Orthorhombic Ba2CdHgS4 from first principles

The starting structure is that of BaCdO2 (Pnma), with O replaced by S and half of the Cd replaced by Hg in one ordered arrangement.

How was it computed?
We optimised the atoms and lattice with plane-wave PBEsol in VASP, keeping the symmetry. We then ran the hybrid HSE06@PBE (GPAW) on the result. For comparison we relaxed it with the machine-learned potential MACE-MPA-0.

Computing times, on virtual CPUs of a shared server
Method | k-points | One run
PBEsol (VASP) | 6×3×2 | not given
TPSS (VASP) | 6×3×2 | not given
HSE06@PBE (GPAW) | 3×2×1 | 2.7 min on 6 CPUs
MACE-MPA-0 | n/a | under 1 s on 1 CPU
One run is the wall time to compute the 16-atom cell from scratch, at fixed geometry with those k-points, plus any analysis of its bands, orbitals and charges, which differs between methods.

Spin-orbit coupling is left out of the properties listed below, though the crystal holds Hg. The formation energy's elemental references include the S8 molecule.

Where are the atoms?
The crystal is orthorhombic (Pmn21). Its primitive cell in extended XYZ format, in Å:
16
Lattice="4.1576 0 0 0 7.3083 0 0 0 14.0064" pbc="T T T"
S 2.079 0.034 6.63
S 0 3.547 7.381
S 2.079 3.761 0.377
S 0 7.275 13.633
S 2.079 2.468 10.652
S 0 4.84 3.649
S 2.079 6.084 10.31
S 0 1.224 3.307
Cd 0 2.932 1.54
Cd 2.079 4.376 8.543
Ba 2.079 6.58 2.014
Ba 0 4.436 12.001
Ba 2.079 2.872 4.997
Ba 0 0.728 9.018
Hg 0 6.466 5.498
Hg 2.079 0.842 12.501

What is known of its stability?
At 0 K, MACE-MPA-0 finds no imaginary vibration in a supercell of 32 atoms.

What does the calculation predict?
Band gap (eV): PBEsol gives 1.38, HSE06@PBE gives 2.40
Formation energy (eV/atom): PBEsol gives −1.269, MACE-MPA-0 gives −1.239
Volume per atom (Å³): PBEsol gives 26.60, MACE-MPA-0 gives 28.79
Bulk modulus (GPa): MACE-MPA-0 gives 33
Harmonic-mean electron mass (m_e): PBEsol gives 0.268

In PBEsol the gap is direct; the valence edge is mainly S p.